Relaxed structures: Cs3RbOI2

Biaxial strain was applied to Cs3RbOI2 in the (001) plane. Positive strain is tensile. Indices refer to the conventional cell of the ordered crystal (Immm). On the tetragonal axes of the simpler crystal in which Cs and Rb aren't told apart, (001) is of the type {001}. The atoms and the rest of the lattice relaxed, so that the only stress is the imposed one.

Cs3RbOI2 (Immm), relaxed in PBEsol (Quantum ESPRESSO):
{"group": "Immm", "cell": {"a": 5.637, "b": 5.765, "c": 18.698}, "sites": [["Cs", "2d", 0, 0.5, 0], ["Cs", "4i", 0, 0, 0.1466], ["I", "4i", 0, 0, 0.3608], ["O", "2a", 0, 0, 0], ["Rb", "2b", 0, 0.5, 0.5]]}

Cs3RbOI2 (Immm), relaxed in LDA (VASP):
{"group": "Immm", "cell": {"a": 5.497, "b": 5.657, "c": 18.366}, "sites": [["Cs", "2d", 0, 0.5, 0], ["Cs", "4i", 0, 0, 0.1486], ["I", "4i", 0, 0, 0.3602], ["O", "2a", 0, 0, 0], ["Rb", "2b", 0, 0.5, 0.5]]}

Cs3RbOI2 (Immm), -1% biaxial strain in the (001) plane, relaxed in HSE06 (VASP):
{"group": "Immm", "cell": {"a": 5.679, "b": 5.847, "c": 19.251}, "sites": [["Cs", "2d", 0, 0.5, 0], ["Cs", "4i", 0, 0, 0.1458], ["I", "4i", 0, 0, 0.3591], ["O", "2a", 0, 0, 0], ["Rb", "2b", 0, 0.5, 0.5]]}

Cs3RbOI2 (Immm), -1% biaxial strain in the (001) plane, relaxed in PBEsol (Quantum ESPRESSO):
{"group": "Immm", "cell": {"a": 5.581, "b": 5.707, "c": 18.794}, "sites": [["Cs", "2d", 0, 0.5, 0], ["Cs", "4i", 0, 0, 0.1468], ["I", "4i", 0, 0, 0.3599], ["O", "2a", 0, 0, 0], ["Rb", "2b", 0, 0.5, 0.5]]}

Cs3RbOI2 (Immm), -1% biaxial strain in the (001) plane, relaxed in r2SCAN (VASP):
{"group": "Immm", "cell": {"a": 5.643, "b": 5.813, "c": 19.212}, "sites": [["Cs", "2d", 0, 0.5, 0], ["Cs", "4i", 0, 0, 0.147], ["I", "4i", 0, 0, 0.3589], ["O", "2a", 0, 0, 0], ["Rb", "2b", 0, 0.5, 0.5]]}

Cs3RbOI2 (Immm), -1% biaxial strain in the (001) plane, relaxed in LDA (VASP):
{"group": "Immm", "cell": {"a": 5.44, "b": 5.601, "c": 18.455}, "sites": [["Cs", "2d", 0, 0.5, 0], ["Cs", "4i", 0, 0, 0.1488], ["I", "4i", 0, 0, 0.3592], ["O", "2a", 0, 0, 0], ["Rb", "2b", 0, 0.5, 0.5]]}

Cs3RbOI2 (Immm), +1% biaxial strain in the (001) plane, relaxed in HSE06 (VASP):
{"group": "Immm", "cell": {"a": 5.793, "b": 5.965, "c": 19.042}, "sites": [["Cs", "2d", 0, 0.5, 0], ["Cs", "4i", 0, 0, 0.1455], ["I", "4i", 0, 0, 0.3609], ["O", "2a", 0, 0, 0], ["Rb", "2b", 0, 0.5, 0.5]]}

Cs3RbOI2 (Immm), +1% biaxial strain in the (001) plane, relaxed in PBEsol (Quantum ESPRESSO):
{"group": "Immm", "cell": {"a": 5.693, "b": 5.822, "c": 18.603}, "sites": [["Cs", "2d", 0, 0.5, 0], ["Cs", "4i", 0, 0, 0.1465], ["I", "4i", 0, 0, 0.3617], ["O", "2a", 0, 0, 0], ["Rb", "2b", 0, 0.5, 0.5]]}

Cs3RbOI2 (Immm), +1% biaxial strain in the (001) plane, relaxed in r2SCAN (VASP):
{"group": "Immm", "cell": {"a": 5.757, "b": 5.93, "c": 19.024}, "sites": [["Cs", "2d", 0, 0.5, 0], ["Cs", "4i", 0, 0, 0.1467], ["I", "4i", 0, 0, 0.3607], ["O", "2a", 0, 0, 0], ["Rb", "2b", 0, 0.5, 0.5]]}

Cs3RbOI2 (Immm), +1% biaxial strain in the (001) plane, relaxed in LDA (VASP):
{"group": "Immm", "cell": {"a": 5.55, "b": 5.714, "c": 18.276}, "sites": [["Cs", "2d", 0, 0.5, 0], ["Cs", "4i", 0, 0, 0.1485], ["I", "4i", 0, 0, 0.3611], ["O", "2a", 0, 0, 0], ["Rb", "2b", 0, 0.5, 0.5]]}

Cs3RbOI2 (Immm), +2% biaxial strain in the (001) plane, relaxed in HSE06 (VASP):
{"group": "Immm", "cell": {"a": 5.851, "b": 6.024, "c": 18.949}, "sites": [["Cs", "2d", 0, 0.5, 0], ["Cs", "4i", 0, 0, 0.1453], ["I", "4i", 0, 0, 0.3617], ["O", "2a", 0, 0, 0], ["Rb", "2b", 0, 0.5, 0.5]]}

Cs3RbOI2 (Immm), +2% biaxial strain in the (001) plane, relaxed in PBEsol (Quantum ESPRESSO):
{"group": "Immm", "cell": {"a": 5.75, "b": 5.88, "c": 18.511}, "sites": [["Cs", "2d", 0, 0.5, 0], ["Cs", "4i", 0, 0, 0.1464], ["I", "4i", 0, 0, 0.3627], ["O", "2a", 0, 0, 0], ["Rb", "2b", 0, 0.5, 0.5]]}

Cs3RbOI2 (Immm), +2% biaxial strain in the (001) plane, relaxed in r2SCAN (VASP):
{"group": "Immm", "cell": {"a": 5.814, "b": 5.989, "c": 18.932}, "sites": [["Cs", "2d", 0, 0.5, 0], ["Cs", "4i", 0, 0, 0.1466], ["I", "4i", 0, 0, 0.3615], ["O", "2a", 0, 0, 0], ["Rb", "2b", 0, 0.5, 0.5]]}

Cs3RbOI2 (Immm), +2% biaxial strain in the (001) plane, relaxed in LDA (VASP):
{"group": "Immm", "cell": {"a": 5.605, "b": 5.771, "c": 18.188}, "sites": [["Cs", "2d", 0, 0.5, 0], ["Cs", "4i", 0, 0, 0.1485], ["I", "4i", 0, 0, 0.362], ["O", "2a", 0, 0, 0], ["Rb", "2b", 0, 0.5, 0.5]]}

Cs3RbOI2 (Immm), +2% biaxial strain in the (001) plane, other dimensions held, relaxed in HSE06 (VASP):
{"group": "Immm", "cell": {"a": 5.851, "b": 6.024, "c": 19.153}, "sites": [["Cs", "2d", 0, 0.5, 0], ["Cs", "4i", 0, 0, 0.1442], ["I", "4i", 0, 0, 0.3622], ["O", "2a", 0, 0, 0], ["Rb", "2b", 0, 0.5, 0.5]]}

Cs3RbOI2 (Immm), +2% biaxial strain in the (001) plane, other dimensions held, relaxed in PBEsol (Quantum ESPRESSO):
{"group": "Immm", "cell": {"a": 5.75, "b": 5.88, "c": 18.699}, "sites": [["Cs", "2d", 0, 0.5, 0], ["Cs", "4i", 0, 0, 0.1454], ["I", "4i", 0, 0, 0.3629], ["O", "2a", 0, 0, 0], ["Rb", "2b", 0, 0.5, 0.5]]}

Cs3RbOI2 (Immm), +2% biaxial strain in the (001) plane, other dimensions held, relaxed in r2SCAN (VASP):
{"group": "Immm", "cell": {"a": 5.814, "b": 5.989, "c": 19.115}, "sites": [["Cs", "2d", 0, 0.5, 0], ["Cs", "4i", 0, 0, 0.1457], ["I", "4i", 0, 0, 0.3618], ["O", "2a", 0, 0, 0], ["Rb", "2b", 0, 0.5, 0.5]]}

Cs3RbOI2 (Immm), +2% biaxial strain in the (001) plane, other dimensions held, relaxed in LDA (VASP):
{"group": "Immm", "cell": {"a": 5.605, "b": 5.771, "c": 18.37}, "sites": [["Cs", "2d", 0, 0.5, 0], ["Cs", "4i", 0, 0, 0.1476], ["I", "4i", 0, 0, 0.3621], ["O", "2a", 0, 0, 0], ["Rb", "2b", 0, 0.5, 0.5]]}
